Relaxed structures: B5N4As

In B5N4As, one B atom in 25 (next to 3 N) was replaced by Al, Zn or Ge. All runs used one cell of 50 atoms, in which the atoms and the lattice relaxed.

B5N4As (Imm2), relaxed in PBEsol:
{"group": "Imm2", "cell": {"a": 2.705, "b": 13.831, "c": 3.827}, "sites": [["As", "2b", 0, 0.5, 0.2494], ["B", "2a", 0, 0, 0.0945], ["B", "4d", 0, 0.202, 0.9869], ["B", "4d", 0, 0.3794, 0.9764], ["N", "4d", 0, 0.1122, 0.2493], ["N", "4d", 0, 0.2934, 0.2406]]}

B5N4As (Imm2), relaxed in HISS:
{"group": "Imm2", "cell": {"a": 2.706, "b": 13.685, "c": 3.814}, "sites": [["As", "2a", 0, 0, 0.2531], ["B", "2b", 0, 0.5, 0.0877], ["B", "4d", 0, 0.1197, 0.9765], ["B", "4d", 0, 0.2982, 0.988], ["N", "4d", 0, 0.2064, 0.2402], ["N", "4d", 0, 0.3885, 0.2497]]}
